Relaxed structures: S

In pure S, a fraction x of the S atoms was replaced by Se. Every composition used one cell of 8 atoms, and the atoms and the lattice relaxed.

S (P4/mmm), relaxed in PBE:
{"group": "P4/mmm", "cell": {"a": 2.606, "c": 2.538}, "sites": [["S", "1c", 0.5, 0.5, 0]]}

SeS (P4/mmm), relaxed in PBE:
{"group": "P4/mmm", "cell": {"a": 3.814, "c": 2.75}, "sites": [["S", "1c", 0.5, 0.5, 0], ["Se", "1a", 0, 0, 0]]}

Se (Cmmm), relaxed in PBE:
{"group": "Cmmm", "cell": {"a": 4.01, "b": 4.011, "c": 2.821}, "sites": [["Se", "2a", 0, 0, 0]]}
